Computed properties of CaPdPO6 (P312)

This crystal was derived from BaPdSbO6 (P312) by replacing Sb by P, then replacing Ba by Ca.

Method
We optimised the atoms and lattice with plane-wave r2SCAN in our DFT code, keeping the symmetry. For comparison we relaxed it with the hybrid HSE06 (our DFT code), PBEsol (our DFT code) and the machine-learned potential SevenNet-0.

Computing times, on virtual CPUs of a shared AMD EPYC server
Method | k-points | One run
r2SCAN (our DFT code) | 8×8×6 | 54 s on 1 CPU
PBEsol (our DFT code) | 8×8×6 | 31 s on 1 CPU
r2SCAN+rVV10 (our DFT code) | 8×8×6 | 30 s on 1 CPU
TM (VASP) | 8×8×6 | not given
HSE06 (our DFT code) | 8×8×6 | 82 s on 4 CPUs
SevenNet-0 | n/a | under 1 s on 1 CPU
One run is the wall time to compute the 9-atom cell from scratch, at fixed geometry with those k-points, plus any analysis of its bands, orbitals and charges, which differs between methods.

The formation energy's elemental references include orthorhombic P. HSE06 tends to make a metal's bands too wide and its moments too large, so a GGA is often nearer to measurement. The density of states is a broadened average over interpolated bands, and can be 20% or more from the value at the Fermi level itself. A review of the runs doubts the density of states, as the average over energy may be far from the value at the Fermi level itself, and can even change the other way.

Structure
Trigonal, P312 (No. 149), with a = 4.878 Å, c = 4.981 Å
O 6l (0.6500, 0.0415, 0.302)
Pd 1d (1/3, 2/3, 1/2)
P 1f (2/3, 1/3, 1/2)
Ca 1a (0, 0, 0)

Properties
Formation energy (eV/atom): r2SCAN gives −1.754, HSE06 gives −1.543, PBEsol gives −1.727, SevenNet-0 gives −1.601
Volume per atom (Å³): r2SCAN gives 11.40, HSE06 gives 11.35, PBEsol gives 11.33, SevenNet-0 gives 11.87
Bulk modulus (GPa): r2SCAN gives 131, HSE06 gives 132, PBEsol gives 126, SevenNet-0 gives 112
Density of states at E_F (states/eV per atom): r2SCAN gives 0.66, HSE06 gives 0.43, PBEsol gives 0.68
Shear modulus (GPa): r2SCAN gives 65, HSE06 gives 66, PBEsol gives 62, SevenNet-0 gives 41
Debye temperature from elasticity (K): r2SCAN gives 563, HSE06 gives 568, PBEsol gives 553, SevenNet-0 gives 457
Highest phonon at Γ (cm⁻¹): HSE06 gives 773, PBEsol gives 731, SevenNet-0 gives 691

It has no band gap in r2SCAN, and the states at the Fermi level are mainly O p and Pd d. It has none in HSE06 either.

Stability
At 0 K, PBEsol finds no imaginary vibration at the zone centre.